Relaxed structures: La2Sc2Bi2P

One point defect at a time was put into La2Sc2Bi2P: La vacancy; P-on-Bi antisite. The perfect cell has 35 atoms. Its lattice was held, and the atoms relaxed.

A neutral La vacancy in La2Sc2Bi2P (I4/mmm), 35-atom cell, relaxed in r2SCAN:
{"group": "I4", "cell": {"a": 10.944, "c": 16.86}, "sites": [["Bi", "2a", 0, 0, 0.0325], ["Bi", "2a", 0, 0, 0.7728], ["Bi", "8c", 0.1006, 0.6993, 0.5309], ["Bi", "8c", 0.1021, 0.694, 0.2727], ["La", "2a", 0, 0, 0.5693], ["La", "8c", 0.0949, 0.7107, 0.7318], ["La", "8c", 0.1066, 0.6928, 0.0704], ["P", "2a", 0, 0, 0.3988], ["P", "8c", 0.1027, 0.6998, 0.9019], ["Sc", "4b", 0, 0.5, 0.3975], ["Sc", "8c", 0.0979, 0.1991, 0.9087], ["Sc", "8c", 0.0995, 0.1983, 0.3837]]}

A neutral La vacancy in La2Sc2Bi2P (I4/mmm), 35-atom cell, relaxed in PBEsol:
{"group": "I4", "cell": {"a": 10.815, "c": 16.632}, "sites": [["Bi", "2a", 0, 0, 0.2321], ["Bi", "2a", 0, 0, 0.9714], ["Bi", "8c", 0.0998, 0.7015, 0.7297], ["Bi", "8c", 0.1025, 0.694, 0.4733], ["La", "2a", 0, 0, 0.7669], ["La", "8c", 0.0963, 0.7073, 0.9319], ["La", "8c", 0.1041, 0.6945, 0.2705], ["P", "2a", 0, 0, 0.5944], ["P", "8c", 0.1017, 0.6999, 0.1019], ["Sc", "4b", 0, 0.5, 0.0995], ["Sc", "8c", 0.0982, 0.1986, 0.1065], ["Sc", "8c", 0.0996, 0.1988, 0.5875]]}

A neutral P-on-Bi antisite in La2Sc2Bi2P (I4/mmm), 35-atom cell, relaxed in r2SCAN:
{"group": "I4", "cell": {"a": 10.944, "c": 16.86}, "sites": [["Bi", "2a", 0, 0, 0.772], ["Bi", "8c", 0.0957, 0.7003, 0.2684], ["Bi", "8c", 0.1013, 0.6991, 0.5291], ["La", "2a", 0, 0, 0.2232], ["La", "2a", 0, 0, 0.5674], ["La", "8c", 0.0979, 0.707, 0.7307], ["La", "8c", 0.1034, 0.6936, 0.0688], ["P", "2a", 0, 0, 0.017], ["P", "2a", 0, 0, 0.3962], ["P", "8c", 0.0996, 0.7013, 0.8989], ["Sc", "4b", 0, 0.5, 0.3968], ["Sc", "8c", 0.0931, 0.1866, 0.9168], ["Sc", "8c", 0.1098, 0.1957, 0.3951]]}

A neutral P-on-Bi antisite in La2Sc2Bi2P (I4/mmm), 35-atom cell, relaxed in PBEsol:
{"group": "I4", "cell": {"a": 10.815, "c": 16.632}, "sites": [["Bi", "2a", 0, 0, 0.9696], ["Bi", "8c", 0.0979, 0.699, 0.7292], ["Bi", "8c", 0.0999, 0.6995, 0.4706], ["La", "2a", 0, 0, 0.4231], ["La", "2a", 0, 0, 0.7663], ["La", "8c", 0.0972, 0.7111, 0.2684], ["La", "8c", 0.0995, 0.7011, 0.931], ["P", "2a", 0, 0, 0.218], ["P", "2a", 0, 0, 0.5944], ["P", "8c", 0.1001, 0.7003, 0.0988], ["Sc", "4b", 0, 0.5, 0.1017], ["Sc", "8c", 0.0944, 0.1893, 0.1082], ["Sc", "8c", 0.1056, 0.1974, 0.6001]]}
